Relaxed structures: Ti4NbAl11

One point defect at a time was put into Ti4NbAl11: Al vacancy (site 4 of 7); Ti vacancy (site 4 of 4). The perfect cell has 64 atoms. Its lattice was held, and the atoms relaxed.

Ti4NbAl11 (P4mm), relaxed in r2SCAN:
{"group": "P4mm", "cell": {"a": 3.908, "c": 16.494}, "sites": [["Al", "1a", 0, 0, 0.3757], ["Al", "1a", 0, 0, 0.6243], ["Al", "1b", 0.5, 0.5, 0.1251], ["Al", "2c", 0, 0.5, 0.0004], ["Al", "2c", 0, 0.5, 0.2509], ["Al", "2c", 0, 0.5, 0.5008], ["Al", "2c", 0, 0.5, 0.7485], ["Nb", "1a", 0, 0, 0.8794], ["Ti", "1a", 0, 0, 0.1213], ["Ti", "1b", 0.5, 0.5, 0.3825], ["Ti", "1b", 0.5, 0.5, 0.6223], ["Ti", "1b", 0.5, 0.5, 0.8683]]}

Ti4NbAl11 (P4mm), relaxed in PBEsol:
{"group": "P4mm", "cell": {"a": 3.895, "c": 16.463}, "sites": [["Al", "1a", 0, 0, 0.3758], ["Al", "1a", 0, 0, 0.6248], ["Al", "1b", 0.5, 0.5, 0.1246], ["Al", "2c", 0, 0.5, 0.2508], ["Al", "2c", 0, 0.5, 0.501], ["Al", "2c", 0, 0.5, 0.749], ["Al", "2c", 0, 0.5, 0.9996], ["Nb", "1a", 0, 0, 0.8791], ["Ti", "1a", 0, 0, 0.121], ["Ti", "1b", 0.5, 0.5, 0.3827], ["Ti", "1b", 0.5, 0.5, 0.6227], ["Ti", "1b", 0.5, 0.5, 0.8685]]}

Ti4NbAl11 (P4mm), relaxed in r2SCAN+D3(BJ)-ATM:
{"group": "P4mm", "cell": {"a": 3.892, "c": 16.43}, "sites": [["Al", "1a", 0, 0, 0.3756], ["Al", "1a", 0, 0, 0.6243], ["Al", "1b", 0.5, 0.5, 0.1253], ["Al", "2c", 0, 0.5, 0.0005], ["Al", "2c", 0, 0.5, 0.251], ["Al", "2c", 0, 0.5, 0.5007], ["Al", "2c", 0, 0.5, 0.7483], ["Nb", "1a", 0, 0, 0.8794], ["Ti", "1a", 0, 0, 0.1214], ["Ti", "1b", 0.5, 0.5, 0.3824], ["Ti", "1b", 0.5, 0.5, 0.6223], ["Ti", "1b", 0.5, 0.5, 0.8683]]}

A neutral Al vacancy (site 4 of 7) in Ti4NbAl11 (P4mm), 64-atom cell, relaxed in r2SCAN:
63
Lattice="0 7.8156 0 -7.8156 0 0 3.9078 3.9078 16.4944" pbc="T T T"
Al -5.862 3.908 0.008
Nb -3.906 3.908 1.979
Nb -0.002 3.908 1.979
Nb -3.902 7.816 1.98
Nb -0.005 7.816 1.98
Ti -5.862 1.95 2.172
Ti -1.954 1.954 2.175
Ti -5.862 5.865 2.172
Ti -1.954 5.861 2.175
Al -5.862 3.908 4.146
Al -5.862 7.816 4.149
Al -1.954 7.816 4.149
Al -3.909 1.953 4.15
Al 0.001 1.953 4.15
Al -1.954 3.908 4.151
Al -3.909 5.862 4.15
Al 0.001 5.862 4.15
Ti -5.862 1.949 6.239
Ti -1.954 1.946 6.241
Al -3.908 3.908 6.196
Al 0 3.908 6.196
Ti -5.862 5.866 6.239
Ti -1.954 5.87 6.241
Al -3.911 7.816 6.198
Al 0.003 7.816 6.198
Al -3.907 1.953 8.24
Al -0.001 1.953 8.24
Al -5.862 3.908 8.217
Al -1.954 3.908 8.242
Al -3.907 5.862 8.24
Al -0.001 5.862 8.24
Al -1.954 7.816 8.258
Al 1.954 7.816 8.255
Ti 1.954 5.812 10.144
Ti 1.954 9.819 10.144
Ti -1.954 5.874 10.175
Ti -1.954 9.757 10.175
Al -3.892 3.908 10.316
Al -0.016 3.908 10.316
Al -3.968 7.816 10.365
Al 0.06 7.816 10.365
Al 1.954 3.908 12.342
Al -1.954 3.908 12.35
Al -3.955 5.901 12.352
Al 0.048 5.901 12.352
Al -1.954 7.816 12.359
Al -3.955 9.73 12.352
Al 0.048 9.73 12.352
Al -1.954 5.848 14.407
Al 1.954 5.91 14.369
Al 1.954 9.721 14.369
Al -1.954 9.783 14.407
Ti -3.922 3.908 14.501
Ti 0.015 3.908 14.501
Ti -3.867 7.816 14.532
Ti -0.041 7.816 14.532
Al -1.954 3.908 16.483
Al 1.954 3.908 16.474
Al 0.003 5.858 16.485
Al 3.905 5.858 16.485
Al 1.954 7.816 16.477
Al 0.003 9.773 16.485
Al 3.905 9.773 16.485

A neutral Al vacancy (site 4 of 7) in Ti4NbAl11 (P4mm), 64-atom cell, relaxed in PBEsol:
63
Lattice="0 7.7895 0 -7.7895 0 0 3.8948 3.8948 16.4627" pbc="T T T"
Al -5.842 0 0.001
Al -3.892 1.943 0.002
Al -0.003 1.943 0.002
Al -5.842 3.895 0.02
Al -3.892 5.846 0.002
Al -0.003 5.846 0.002
Nb -3.892 3.895 1.979
Nb -0.002 3.895 1.979
Nb -3.889 7.79 1.981
Nb -0.005 7.79 1.981
Ti -5.842 1.943 2.165
Ti -1.947 1.947 2.167
Ti -5.842 5.847 2.165
Ti -1.947 5.842 2.167
Al -3.895 1.947 4.133
Al 0.001 1.947 4.133
Al -5.842 3.895 4.129
Al -1.947 3.895 4.133
Al -3.895 5.843 4.133
Al 0.001 5.843 4.133
Al -5.842 7.79 4.133
Al -1.947 7.79 4.132
Ti -5.842 1.943 6.222
Ti -1.947 1.939 6.224
Al -3.894 3.895 6.177
Al -0.001 3.895 6.177
Ti -5.842 5.847 6.222
Ti -1.947 5.85 6.224
Al -3.897 7.79 6.18
Al 0.002 7.79 6.18
Al -3.893 1.946 8.221
Al -0.002 1.946 8.221
Al -5.842 3.895 8.196
Al -1.947 3.895 8.223
Al -3.893 5.843 8.221
Al -0.002 5.843 8.221
Al -1.947 7.79 8.24
Al 1.947 7.79 8.234
Ti 1.947 5.788 10.116
Ti 1.947 9.791 10.116
Ti -1.947 5.858 10.152
Ti -1.947 9.721 10.152
Al -3.878 3.895 10.299
Al -0.017 3.895 10.299
Al -3.962 7.79 10.344
Al 0.068 7.79 10.344
Al -1.947 3.895 12.329
Al 1.947 3.895 12.321
Al -3.958 5.897 12.331
Al 0.063 5.897 12.331
Al -1.947 7.79 12.337
Al -3.958 9.682 12.331
Al 0.063 9.682 12.331
Al 1.947 5.899 14.349
Al 1.947 9.68 14.349
Al -1.947 5.826 14.382
Al -1.947 9.753 14.382
Ti -3.912 3.895 14.476
Ti 0.018 3.895 14.476
Ti -3.847 7.79 14.514
Ti -0.048 7.79 14.514
Al 1.947 3.895 16.452
Al 1.947 7.79 16.458

A neutral Al vacancy (site 4 of 7) in Ti4NbAl11 (P4mm), 64-atom cell, relaxed in r2SCAN+D3(BJ)-ATM:
63
Lattice="0 7.784 0 -7.784 0 0 3.892 3.892 16.4298" pbc="T T T"
Al -5.838 3.892 0.005
Nb -3.89 3.892 1.972
Nb -0.002 3.892 1.972
Nb -3.888 7.784 1.972
Nb -0.004 7.784 1.972
Ti -5.838 1.943 2.164
Ti -1.946 1.945 2.167
Ti -5.838 5.841 2.164
Ti -1.946 5.839 2.167
Al -3.893 1.945 4.137
Al 0.001 1.945 4.137
Al -5.838 3.892 4.134
Al -1.946 3.892 4.138
Al -3.893 5.839 4.137
Al 0.001 5.839 4.137
Al -5.838 7.784 4.136
Al -1.946 7.784 4.136
Ti -5.838 1.942 6.216
Ti -1.946 1.938 6.218
Al -3.892 3.892 6.173
Al 0 3.892 6.173
Ti -5.838 5.842 6.216
Ti -1.946 5.846 6.218
Al -3.895 7.784 6.174
Al 0.003 7.784 6.174
Al -3.891 1.945 8.209
Al -0.001 1.945 8.209
Al -5.838 3.892 8.186
Al -1.946 3.892 8.211
Al -3.891 5.839 8.209
Al -0.001 5.839 8.209
Al -1.946 7.784 8.227
Al 1.946 7.784 8.223
Ti 1.946 5.79 10.107
Ti -1.946 5.851 10.136
Ti -1.946 9.717 10.136
Ti 1.946 9.778 10.107
Al -3.876 3.892 10.278
Al -0.016 3.892 10.278
Al -3.952 7.784 10.325
Al 0.06 7.784 10.325
Al -1.946 3.892 12.301
Al 1.946 3.892 12.294
Al -3.942 5.879 12.303
Al 0.05 5.879 12.303
Al -1.946 7.784 12.308
Al -3.942 9.689 12.303
Al 0.05 9.689 12.303
Al -1.946 5.825 14.347
Al 1.946 5.887 14.311
Al -1.946 9.743 14.347
Al 1.946 9.681 14.311
Ti -3.906 3.892 14.442
Ti 0.014 3.892 14.442
Ti -3.853 7.784 14.471
Ti -0.039 7.784 14.471
Al -1.946 3.892 16.415
Al 1.946 3.892 16.407
Al 0.003 5.835 16.417
Al 3.889 5.835 16.417
Al 1.946 7.784 16.41
Al 0.003 9.733 16.417
Al 3.889 9.733 16.417

A neutral Ti vacancy (site 4 of 4) in Ti4NbAl11 (P4mm), 64-atom cell, relaxed in r2SCAN:
{"group": "I4mm", "cell": {"a": 7.816, "c": 32.989}, "sites": [["Al", "2a", 0, 0, 0.187], ["Al", "2a", 0, 0, 0.6883], ["Al", "4b", 0, 0.5, 0.1882], ["Al", "8c", 0.2489, 0.2489, 0.4371], ["Al", "8c", 0.2499, 0.2499, 0.0623], ["Al", "8d", 0, 0.2441, 0.3742], ["Al", "8d", 0, 0.2491, 0.7508], ["Al", "8d", 0, 0.2495, 0.9994], ["Al", "8d", 0, 0.2503, 0.625], ["Al", "8d", 0, 0.2503, 0.1247], ["Al", "8d", 0, 0.2505, 0.4996], ["Al", "8d", 0, 0.2508, 0.2504], ["Al", "8d", 0, 0.2526, 0.8752], ["Nb", "8c", 0.2468, 0.2468, 0.3097], ["Ti", "2a", 0, 0, 0.0588], ["Ti", "2a", 0, 0, 0.4395], ["Ti", "2a", 0, 0, 0.5588], ["Ti", "2a", 0, 0, 0.816], ["Ti", "2a", 0, 0, 0.9381], ["Ti", "4b", 0, 0.5, 0.0589], ["Ti", "4b", 0, 0.5, 0.3156], ["Ti", "4b", 0, 0.5, 0.4394], ["Ti", "8c", 0.2491, 0.2491, 0.19]]}

A neutral Ti vacancy (site 4 of 4) in Ti4NbAl11 (P4mm), 64-atom cell, relaxed in PBEsol:
{"group": "I4mm", "cell": {"a": 7.79, "c": 32.925}, "sites": [["Al", "2a", 0, 0, 0.1873], ["Al", "2a", 0, 0, 0.6885], ["Al", "4b", 0, 0.5, 0.1885], ["Al", "8c", 0.2489, 0.2489, 0.4369], ["Al", "8c", 0.2499, 0.2499, 0.0622], ["Al", "8d", 0, 0.2437, 0.3737], ["Al", "8d", 0, 0.2491, 0.7512], ["Al", "8d", 0, 0.2495, 0.9993], ["Al", "8d", 0, 0.2503, 0.6251], ["Al", "8d", 0, 0.2504, 0.1248], ["Al", "8d", 0, 0.2504, 0.2508], ["Al", "8d", 0, 0.2504, 0.4995], ["Al", "8d", 0, 0.2527, 0.8749], ["Nb", "8c", 0.2469, 0.2469, 0.3098], ["Ti", "2a", 0, 0, 0.0588], ["Ti", "2a", 0, 0, 0.4393], ["Ti", "2a", 0, 0, 0.5587], ["Ti", "2a", 0, 0, 0.816], ["Ti", "2a", 0, 0, 0.9379], ["Ti", "4b", 0, 0.5, 0.0589], ["Ti", "4b", 0, 0.5, 0.3155], ["Ti", "4b", 0, 0.5, 0.4392], ["Ti", "8c", 0.2491, 0.2491, 0.1903]]}

A neutral Ti vacancy (site 4 of 4) in Ti4NbAl11 (P4mm), 64-atom cell, relaxed in r2SCAN+D3(BJ)-ATM:
{"group": "I4mm", "cell": {"a": 7.784, "c": 32.86}, "sites": [["Al", "2a", 0, 0, 0.1869], ["Al", "2a", 0, 0, 0.6882], ["Al", "4b", 0, 0.5, 0.1881], ["Al", "8c", 0.2489, 0.2489, 0.4371], ["Al", "8c", 0.2499, 0.2499, 0.0623], ["Al", "8d", 0, 0.244, 0.3743], ["Al", "8d", 0, 0.2491, 0.7508], ["Al", "8d", 0, 0.2495, 0.9995], ["Al", "8d", 0, 0.2503, 0.6249], ["Al", "8d", 0, 0.2503, 0.1246], ["Al", "8d", 0, 0.2505, 0.4996], ["Al", "8d", 0, 0.2506, 0.2503], ["Al", "8d", 0, 0.2527, 0.8753], ["Nb", "8c", 0.2465, 0.2465, 0.3097], ["Ti", "2a", 0, 0, 0.0588], ["Ti", "2a", 0, 0, 0.4396], ["Ti", "2a", 0, 0, 0.5588], ["Ti", "2a", 0, 0, 0.816], ["Ti", "2a", 0, 0, 0.9381], ["Ti", "4b", 0, 0.5, 0.0589], ["Ti", "4b", 0, 0.5, 0.3156], ["Ti", "4b", 0, 0.5, 0.4394], ["Ti", "8c", 0.2491, 0.2491, 0.19]]}
